LaIrGe2Sn (I4mm)

LaIrGe2Sn was derived from LaPtGe2Si (I4mm) by replacing Si by Sn, then replacing Pt by Ir.

Structure relaxed by r2SCAN in our DFT code. Relaxed separately: the hybrid HSE06 (our DFT code), PBEsol (our DFT code) and the machine-learned potential PET-OMat-S.

Computing times, on virtual CPUs of a shared AMD EPYC server
Method | k-points | One run
r2SCAN (our DFT code) | 9×9×9 | 61 s on 1 CPU
r2SCAN (GPAW) | 9×9×9 | not given
PBEsol (our DFT code) | 9×9×9 | 46 s on 1 CPU
r2SCAN+rVV10 (our DFT code) | 9×9×9 | 47 s on 1 CPU
r2SCAN-L (VASP) | 9×9×9 | not given
HSE06 (our DFT code) | 7×7×7 | 66 s on 4 CPUs
PET-OMat-S | n/a | under 1 s on 1 CPU
One run is the wall time to compute the 5-atom cell from scratch, at fixed geometry with those k-points, plus any analysis of its bands, orbitals and charges, which differs between methods.

HSE06 tends to make a metal's bands too wide and its moments too large, so a GGA is often nearer to measurement. The density of states is a broadened average over interpolated bands, and can be 20% or more from the value at the Fermi level itself.

data_LaIrGe2Sn
_symmetry_space_group_name_H-M 'I4mm'
_symmetry_Int_Tables_number 107
_cell_length_a 4.587
_cell_length_b 4.587
_cell_length_c 10.327
_cell_angle_alpha 90
_cell_angle_beta 90
_cell_angle_gamma 90
loop_
_atom_site_label
_atom_site_fract_x
_atom_site_fract_y
_atom_site_fract_z
Sn1 0 0 0.4141
Ge1 0 0.5 0.2514
La1 0 0 0.9945
Ir1 0 0 0.6635

At 0 K, r2SCAN finds no imaginary vibration at the zone centre.

Property | r2SCAN | HSE06 | PBEsol | PET-OMat-S
Formation energy (eV/atom) | −0.681 | −0.732 | −0.672 | −0.639
Volume per atom (Å³) | 21.72 | 21.54 | 21.27 | 22.14
Bulk modulus (GPa) | n/a | 108 | 107 | 93
Density of states at E_F (states/eV per atom) | 0.34 | 0.28 | 0.37 | n/a
Shear modulus (GPa) | n/a | 47 | 39 | 34
Debye temperature from elasticity (K) | n/a | 270 | 248 | 233
Highest phonon at Γ (cm⁻¹) | 242 | 252 | 253 | 241

It has no band gap in r2SCAN. It has none in HSE06 either.